Relaxed structures: TiO2

Films of TiO2 with (100) faces were cut to different thicknesses. Each has the bulk's composition, and bare surfaces. The in-plane lattice was held at the bulk's, and all atoms relaxed.

The (100) surface of TiO2 (C2/m), 5.8 Å film, relaxed in PBEsol (Quantum ESPRESSO):
12
Lattice="3.7329 0 0 0 6.5349 0 0 0 17.4678" pbc="T T F"
O 0 2.623 6.694
O 0 5.891 6.694
Ti 0 0.924 7.545
Ti 0 4.191 7.544
O 1.866 1.105 8.048
O 1.866 4.373 8.048
O 0 0.387 9.419
O 0 3.654 9.419
Ti 1.866 0.568 9.923
Ti 1.866 3.835 9.923
O 1.866 2.136 10.774
O 1.866 5.403 10.774

The (100) surface of TiO2 (C2/m), 11.7 Å film, relaxed in PBEsol (Quantum ESPRESSO):
24
Lattice="3.7329 0 0 0 6.5349 0 0 0 23.296" pbc="T T F"
O 0 2.634 6.598
O 0 6.19 7.001
Ti 0 4.264 7.363
O 1.866 4.37 7.728
Ti 0 1.205 7.832
O 1.866 1.476 8.449
O 0 3.531 9.132
Ti 1.866 3.749 9.622
O 0 0.646 9.811
Ti 1.866 0.64 10.302
O 1.866 5.304 10.374
O 1.866 2.487 11.004
O 1.866 0.496 12.292
O 1.866 4.215 12.922
Ti 1.866 2.343 12.994
O 0 2.337 13.485
Ti 1.866 5.77 13.674
O 0 5.988 14.164
O 1.866 1.507 14.847
Ti 0 1.778 15.464
O 1.866 5.149 15.568
Ti 0 5.254 15.933
O 0 3.328 16.295
O 0 0.349 16.698

The (100) surface of TiO2 (C2/m), 17.5 Å film, relaxed in PBEsol (Quantum ESPRESSO):
36
Lattice="3.7329 0 0 0 6.5349 0 0 0 29.1243" pbc="T T F"
O 0 2.623 6.603
O 0 6.206 7.048
Ti 0 4.263 7.34
O 1.866 4.369 7.693
Ti 0 1.22 7.879
O 1.866 1.504 8.497
O 0 3.53 9.106
Ti 1.866 3.74 9.576
O 0 0.665 9.872
O 1.866 5.289 10.35
Ti 1.866 0.616 10.379
O 1.866 2.544 11.01
O 1.866 0.494 12.311
Ti 1.866 2.47 12.909
O 1.866 4.315 13.164
O 0 2.358 13.321
Ti 1.866 5.935 13.847
O 0 6.198 14.368
O 1.866 1.545 14.756
Ti 0 1.807 15.277
O 1.866 5.384 15.804
O 0 3.428 15.96
Ti 0 5.273 16.215
O 0 0.714 16.813
O 0 5.198 18.114
Ti 0 0.592 18.745
O 0 2.453 18.775
O 1.866 0.543 19.252
Ti 0 4.003 19.548
O 1.866 4.213 20.018
O 0 6.239 20.627
Ti 1.866 6.522 21.245
O 0 3.373 21.431
Ti 1.866 3.479 21.784
O 1.866 1.536 22.077
O 1.866 5.12 22.522
